Relaxed structures: TaWMoP3

In TaWMoP3, every P atom was replaced by N or As. Each began in the structure of TaWMoP3, and the atoms and the lattice relaxed within its symmetry.

TaWMoP3 (R3), relaxed in r2SCAN+D3(BJ)-ATM (our DFT code):
{"group": "R3", "cell": {"a": 5.632, "c": 9.659}, "sites": [["Mo", "3a", 0, 0, 0.9995], ["P", "9b", 0.0031, 0.6667, 0.8333], ["Ta", "3a", 0, 0, 0.6668], ["W", "3a", 0, 0, 0.3338]]}

TaWMoP3 (R3), relaxed in HISS+SOC (our DFT code):
{"group": "R3", "cell": {"a": 5.593, "c": 9.62}, "sites": [["Mo", "3a", 0, 0, 0.9996], ["P", "9b", 0.0043, 0.6677, 0.8333], ["Ta", "3a", 0, 0, 0.6666], ["W", "3a", 0, 0, 0.3341]]}

TaWMoN3 (R3), relaxed in GAM (VASP):
{"group": "R3", "cell": {"a": 5.01, "c": 8.659}, "sites": [["Mo", "3a", 0, 0, 0.0002], ["N", "9b", 0.0001, 0.6709, 0.4999], ["Ta", "3a", 0, 0, 0.6674], ["W", "3a", 0, 0, 0.3328]]}

TaWMoN3 (R3), relaxed in r2SCAN+D3(BJ)-ATM (our DFT code):
{"group": "R3", "cell": {"a": 4.999, "c": 8.56}, "sites": [["Mo", "3a", 0, 0, 0.9998], ["N", "9b", 0.0042, 0.6667, 0.1666], ["Ta", "3a", 0, 0, 0.6676], ["W", "3a", 0, 0, 0.3329]]}

TaWMoN3 (R3), relaxed in HSE06 (our DFT code):
{"group": "R3", "cell": {"a": 4.987, "c": 8.517}, "sites": [["Mo", "3a", 0, 0, 0.999], ["N", "9b", 0.0043, 0.6669, 0.1666], ["Ta", "3a", 0, 0, 0.6677], ["W", "3a", 0, 0, 0.3334]]}

TaWMoN3 (R3), relaxed in HISS+SOC (our DFT code):
{"group": "R3", "cell": {"a": 4.974, "c": 8.483}, "sites": [["Mo", "3a", 0, 0, 0.9994], ["N", "9b", 0.0001, 0.6717, 0.4999], ["Ta", "3a", 0, 0, 0.668], ["W", "3a", 0, 0, 0.333]]}

TaWMoAs3 (R3), relaxed in GAM (VASP) (doubtful: it relaxed to a cell whose proportions differ from the given one's by over 8%):
{"group": "R3", "cell": {"a": 5.607, "c": 10.501}, "sites": [["As", "9b", 0.0049, 0.6678, 0.8333], ["Mo", "3a", 0, 0, 0.9983], ["Ta", "3a", 0, 0, 0.6661], ["W", "3a", 0, 0, 0.3357]]}

TaWMoAs3 (R3), relaxed in r2SCAN+D3(BJ)-ATM (our DFT code):
{"group": "R3", "cell": {"a": 5.81, "c": 10.096}, "sites": [["As", "9b", 0.0026, 0.6668, 0.8333], ["Mo", "3a", 0, 0, 0.9995], ["Ta", "3a", 0, 0, 0.6668], ["W", "3a", 0, 0, 0.3338]]}

TaWMoAs3 (R3), relaxed in HSE06 (our DFT code):
{"group": "R3", "cell": {"a": 5.786, "c": 10.107}, "sites": [["As", "9b", 0.0036, 0.6675, 0.8333], ["Mo", "3a", 0, 0, 0.9995], ["Ta", "3a", 0, 0, 0.6666], ["W", "3a", 0, 0, 0.3341]]}

TaWMoAs3 (R3), relaxed in HISS+SOC (our DFT code):
{"group": "R3", "cell": {"a": 5.765, "c": 10.06}, "sites": [["As", "9b", 0.0039, 0.6679, 0.8333], ["Mo", "3a", 0, 0, 0.9995], ["Ta", "3a", 0, 0, 0.6665], ["W", "3a", 0, 0, 0.3342]]}

TaWMoAs3 (R3), held on the lattice of TaWMoP3, relaxed in GAM (VASP):
{"group": "R3", "cell": {"a": 5.453, "c": 9.668}, "sites": [["As", "9b", 0.0053, 0.6694, 0.8333], ["Mo", "3a", 0, 0, 0.9991], ["Ta", "3a", 0, 0, 0.6657], ["W", "3a", 0, 0, 0.3353]]}

TaWMoAs3 (R3), held on the lattice of TaWMoP3, relaxed in r2SCAN+D3(BJ)-ATM (our DFT code):
{"group": "R3", "cell": {"a": 5.632, "c": 9.659}, "sites": [["As", "9b", 0.0034, 0.6676, 0.8333], ["Mo", "3a", 0, 0, 0.9994], ["Ta", "3a", 0, 0, 0.6664], ["W", "3a", 0, 0, 0.3342]]}

TaWMoAs3 (R3), held on the lattice of TaWMoP3, relaxed in HSE06 (our DFT code):
{"group": "R3", "cell": {"a": 5.614, "c": 9.655}, "sites": [["As", "9b", 0.0043, 0.6684, 0.8333], ["Mo", "3a", 0, 0, 0.9994], ["Ta", "3a", 0, 0, 0.6662], ["W", "3a", 0, 0, 0.3345]]}

TaWMoAs3 (R3), held on the lattice of TaWMoP3, relaxed in HISS+SOC (our DFT code):
{"group": "R3", "cell": {"a": 5.593, "c": 9.618}, "sites": [["As", "9b", 0.0045, 0.6686, 0.8333], ["Mo", "3a", 0, 0, 0.9994], ["Ta", "3a", 0, 0, 0.6662], ["W", "3a", 0, 0, 0.3346]]}
